Relaxed structures: ErNiSb

Biaxial strain was applied to ErNiSb in the (001) plane. Positive strain is tensile. The atoms and the rest of the lattice relaxed, so that the only stress is the imposed one.

ErNiSb (F-43m), -0.75% biaxial strain in the (001) plane, spin-polarized, relaxed in PBEsol (VASP):
{"group": "I-4m2", "cell": {"a": 4.391, "c": 6.279}, "sites": [["Er", "2b", 0, 0, 0.5], ["Ni", "2d", 0, 0.5, 0.75], ["Sb", "2a", 0, 0, 0]]}

ErNiSb (F-43m), -1.5% biaxial strain in the (001) plane, spin-polarized, relaxed in PBEsol (VASP):
{"group": "I-4m2", "cell": {"a": 4.358, "c": 6.305}, "sites": [["Er", "2b", 0, 0, 0.5], ["Ni", "2d", 0, 0.5, 0.75], ["Sb", "2a", 0, 0, 0]]}

ErNiSb (F-43m), -2.25% biaxial strain in the (001) plane, spin-polarized, relaxed in PBEsol (VASP):
{"group": "I-4m2", "cell": {"a": 4.325, "c": 6.332}, "sites": [["Er", "2b", 0, 0, 0.5], ["Ni", "2d", 0, 0.5, 0.75], ["Sb", "2a", 0, 0, 0]]}

ErNiSb (F-43m), -2.25% biaxial strain in the (001) plane, other dimensions held, spin-polarized, relaxed in PBEsol (VASP):
{"group": "I-4m2", "cell": {"a": 4.325, "c": 6.257}, "sites": [["Er", "2b", 0, 0, 0.5], ["Ni", "2d", 0, 0.5, 0.75], ["Sb", "2a", 0, 0, 0]]}
